Relaxed structures: TiGe2

The amount of Hf in TiGe2 was varied, by putting it in place of one Ti atom in cells of 36, 24 and 12 atoms. In each cell the atoms and the lattice relaxed.

Hf substituting for Ti in TiGe2 (Fddd), 8.33% Hf, relaxed in r2SCAN (VASP):
{"group": "C222", "cell": {"a": 8.806, "b": 15.107, "c": 8.64}, "sites": [["Ge", "4i", 0, 0, 0.1631], ["Ge", "4j", 0, 0.5, 0.3319], ["Ge", "4k", 0.25, 0.25, 0.583], ["Ge", "4k", 0.25, 0.25, 0.9173], ["Ge", "8l", 0.0001, 0.168, 0.3313], ["Ge", "8l", 0.0008, 0.3336, 0.8331], ["Ge", "8l", 0.2452, 0.4148, 0.4151], ["Ge", "8l", 0.2499, 0.4165, 0.0821], ["Hf", "2d", 0, 0, 0.5], ["Ti", "2b", 0, 0.5, 0], ["Ti", "4g", 0, 0.1667, 0], ["Ti", "4h", 0, 0.3326, 0.5], ["Ti", "4k", 0.25, 0.25, 0.2488], ["Ti", "8l", 0.2496, 0.0832, 0.7496]]}

Hf substituting for Ti in TiGe2 (Fddd), 8.33% Hf, relaxed in PBEsol (VASP):
{"group": "C222", "cell": {"a": 8.778, "b": 15.0, "c": 8.553}, "sites": [["Ge", "4i", 0, 0, 0.1638], ["Ge", "4j", 0, 0.5, 0.3313], ["Ge", "4k", 0.25, 0.25, 0.582], ["Ge", "4k", 0.25, 0.25, 0.9179], ["Ge", "8l", 0.0002, 0.1681, 0.3304], ["Ge", "8l", 0.0007, 0.3336, 0.8322], ["Ge", "8l", 0.2451, 0.4148, 0.4159], ["Ge", "8l", 0.25, 0.4164, 0.0811], ["Hf", "2d", 0, 0, 0.5], ["Ti", "2b", 0, 0.5, 0], ["Ti", "4g", 0, 0.1668, 0], ["Ti", "4h", 0, 0.3326, 0.5], ["Ti", "4k", 0.25, 0.25, 0.2487], ["Ti", "8l", 0.2495, 0.0832, 0.7496]]}

Hf substituting for Ti in TiGe2 (Fddd), 12.5% Hf, relaxed in r2SCAN (VASP):
{"group": "I222", "cell": {"a": 8.657, "b": 8.795, "c": 10.118}, "sites": [["Ge", "4e", 0.1682, 0.5, 0.5], ["Ge", "4f", 0.1632, 0.5, 0], ["Ge", "8k", 0.0822, 0.2493, 0.8752], ["Ge", "8k", 0.0845, 0.2551, 0.3723], ["Ge", "8k", 0.1686, 0.0013, 0.2481], ["Hf", "2c", 0, 0, 0.5], ["Ti", "2a", 0, 0, 0], ["Ti", "4j", 0, 0.5, 0.2483], ["Ti", "8k", 0.2488, 0.249, 0.6247]]}

Hf substituting for Ti in TiGe2 (Fddd), 12.5% Hf, relaxed in PBEsol (VASP):
{"group": "I222", "cell": {"a": 8.569, "b": 8.772, "c": 10.043}, "sites": [["Ge", "4e", 0.1687, 0.5, 0.5], ["Ge", "4f", 0.1637, 0.5, 0], ["Ge", "8k", 0.0812, 0.2493, 0.8751], ["Ge", "8k", 0.0838, 0.2552, 0.3723], ["Ge", "8k", 0.1696, 0.0014, 0.2481], ["Hf", "2c", 0, 0, 0.5], ["Ti", "2a", 0, 0, 0], ["Ti", "4j", 0, 0.5, 0.2483], ["Ti", "8k", 0.2487, 0.2489, 0.6247]]}

Hf substituting for Ti in TiGe2 (Fddd), 25% Hf, relaxed in r2SCAN (VASP):
{"group": "C222", "cell": {"a": 8.692, "b": 8.846, "c": 5.078}, "sites": [["Ge", "4e", 0.1701, 0, 0], ["Ge", "4f", 0.1635, 0.5, 0.5], ["Ge", "8l", 0.0842, 0.2543, 0.2449], ["Hf", "2d", 0, 0, 0.5], ["Ti", "2b", 0, 0.5, 0], ["Ti", "4k", 0.25, 0.25, 0.7486]]}

Hf substituting for Ti in TiGe2 (Fddd), 25% Hf, relaxed in PBEsol (VASP):
{"group": "C222", "cell": {"a": 8.605, "b": 8.822, "c": 5.041}, "sites": [["Ge", "4e", 0.1708, 0, 0], ["Ge", "4f", 0.164, 0.5, 0.5], ["Ge", "8l", 0.0835, 0.2544, 0.2448], ["Hf", "2d", 0, 0, 0.5], ["Ti", "2b", 0, 0.5, 0], ["Ti", "4k", 0.25, 0.25, 0.7487]]}

Hf substituting for Ti in TiGe2 (Fddd), 25% Hf, relaxed in LDA (GPAW):
{"group": "C222", "cell": {"a": 8.533, "b": 8.746, "c": 4.997}, "sites": [["Ge", "4e", 0.1714, 0, 0], ["Ge", "4f", 0.1643, 0.5, 0.5], ["Ge", "8l", 0.0831, 0.2545, 0.2445], ["Hf", "2d", 0, 0, 0.5], ["Ti", "2b", 0, 0.5, 0], ["Ti", "4k", 0.25, 0.25, 0.7489]]}
